Relaxed structures: NbSe5

Sheets with different numbers of (010) layers were taken from layered NbSe5, stacked as in the bulk. Each sheet stands free in vacuum, and its atoms and in-plane lattice relaxed.

NbSe5 (Cmcm), relaxed in rVV10:
{"group": "Cmcm", "cell": {"a": 3.582, "b": 13.539, "c": 12.743}, "sites": [["Nb", "4c", 0, 0.1996, 0.75], ["Se", "4c", 0, 0.155, 0.25], ["Se", "8f", 0, 0.2935, 0.5623], ["Se", "8f", 0, 0.424, 0.1568]]}

A sheet of NbSe5 (Cmcm), 1 layer, relaxed in r2SCAN+D3(BJ):
12
Lattice="3.515 0 0 0 12.5004 0 0 0 17.7113" pbc="T T F"
Se 1.757 8.22 6.456
Se 1.757 10.531 6.456
Se 0 3.125 7.636
Nb 0 9.375 8.125
Se 1.757 0.786 8.319
Se 1.757 5.464 8.319
Se 0 7.037 9.392
Se 0 11.714 9.392
Nb 1.757 3.125 9.587
Se 1.757 9.375 10.075
Se 0 1.969 11.255
Se 0 4.281 11.255

A sheet of NbSe5 (Cmcm), 1 layer, relaxed in rVV10:
12
Lattice="3.5713 0 0 0 12.7604 0 0 0 17.7113" pbc="T T F"
Se 1.786 8.387 6.485
Se 1.786 10.754 6.485
Se 0 3.19 7.565
Nb 0 9.57 8.166
Se 1.786 0.799 8.277
Se 1.786 5.581 8.277
Se 0 7.18 9.434
Se 0 11.961 9.434
Nb 1.786 3.19 9.545
Se 1.786 9.57 10.147
Se 0 2.006 11.226
Se 0 4.374 11.226

A sheet of NbSe5 (Cmcm), 2 layers, relaxed in r2SCAN+D3(BJ):
24
Lattice="3.5146 0 0 0 12.5071 0 0 0 24.4782" pbc="T T F"
Se 1.757 8.224 6.468
Se 1.757 10.537 6.468
Se 0 3.127 7.618
Nb 0 9.38 8.135
Se 1.757 0.787 8.306
Se 1.757 5.467 8.306
Se 0 7.035 9.397
Se 0 11.726 9.397
Nb 1.757 3.127 9.567
Se 1.757 9.38 10.075
Se 0 1.969 11.227
Se 0 4.284 11.227
Se 0 8.223 13.252
Se 0 10.538 13.252
Se 1.757 3.127 14.403
Nb 1.757 9.38 14.912
Se 0 0.781 15.081
Se 0 5.472 15.081
Se 1.757 7.04 16.173
Se 1.757 11.72 16.173
Nb 0 3.127 16.344
Se 0 9.38 16.86
Se 1.757 1.97 18.01
Se 1.757 4.283 18.01

A sheet of NbSe5 (Cmcm), 2 layers, relaxed in rVV10:
24
Lattice="3.5762 0 0 0 12.7484 0 0 0 24.4782" pbc="T T F"
Se 1.788 8.378 6.477
Se 1.788 10.745 6.477
Se 0 3.187 7.552
Nb 0 9.561 8.16
Se 1.788 0.801 8.264
Se 1.788 5.573 8.264
Se 0 7.167 9.432
Se 0 11.955 9.432
Nb 1.788 3.187 9.534
Se 1.788 9.561 10.131
Se 0 2 11.208
Se 0 4.374 11.208
Se 0 8.374 13.27
Se 0 10.748 13.27
Se 1.788 3.187 14.347
Nb 1.788 9.561 14.945
Se 0 0.793 15.046
Se 0 5.581 15.046
Se 1.788 7.175 16.214
Se 1.788 11.947 16.214
Nb 0 3.187 16.318
Se 0 9.561 16.926
Se 1.788 2.004 18.001
Se 1.788 4.371 18.001

A sheet of NbSe5 (Cmcm), 3 layers, relaxed in r2SCAN+D3(BJ):
36
Lattice="3.5158 0 0 0 12.4959 0 0 0 31.2452" pbc="T T F"
Se 1.758 8.215 6.452
Se 1.758 10.528 6.452
Se 0 3.124 7.609
Nb 0 9.372 8.119
Se 1.758 0.786 8.296
Se 1.758 5.462 8.296
Se 0 7.03 9.384
Se 0 11.714 9.384
Nb 1.758 3.124 9.558
Se 1.758 9.372 10.06
Se 0 1.967 11.219
Se 0 4.281 11.219
Se 0 8.214 13.248
Se 0 10.53 13.248
Se 1.758 3.124 14.398
Nb 1.758 9.372 14.908
Se 0 0.783 15.074
Se 0 5.465 15.074
Se 1.758 7.031 16.171
Se 1.758 11.713 16.171
Nb 0 3.124 16.337
Se 0 9.372 16.847
Se 1.758 1.966 17.997
Se 1.758 4.282 17.997
Se 1.758 8.215 20.027
Se 1.758 10.529 20.027
Se 0 3.124 21.185
Nb 0 9.372 21.687
Se 1.758 0.782 21.861
Se 1.758 5.466 21.861
Se 0 7.034 22.949
Se 0 11.71 22.949
Nb 1.758 3.124 23.126
Se 1.758 9.372 23.636
Se 0 1.968 24.793
Se 0 4.28 24.793

A sheet of NbSe5 (Cmcm), 3 layers, relaxed in rVV10:
36
Lattice="3.5763 0 0 0 12.7565 0 0 0 31.2452" pbc="T T F"
Se 1.788 8.383 6.483
Se 1.788 10.751 6.483
Se 0 3.189 7.55
Nb 0 9.567 8.165
Se 1.788 0.8 8.264
Se 1.788 5.579 8.264
Se 0 7.171 9.435
Se 0 11.964 9.435
Nb 1.788 3.189 9.529
Se 1.788 9.567 10.134
Se 0 2.002 11.202
Se 0 4.377 11.202
Se 0 8.38 13.268
Se 0 10.755 13.268
Se 1.788 3.189 14.332
Nb 1.788 9.567 14.944
Se 0 0.794 15.033
Se 0 5.585 15.033
Se 1.788 7.172 16.213
Se 1.788 11.963 16.213
Nb 0 3.189 16.302
Se 0 9.567 16.913
Se 1.788 2.002 17.977
Se 1.788 4.376 17.977
Se 1.788 8.38 20.043
Se 1.788 10.755 20.043
Se 0 3.189 21.111
Nb 0 9.567 21.716
Se 1.788 0.792 21.81
Se 1.788 5.586 21.81
Se 0 7.178 22.981
Se 0 11.957 22.981
Nb 1.788 3.189 23.081
Se 1.788 9.567 23.695
Se 0 2.005 24.762
Se 0 4.373 24.762
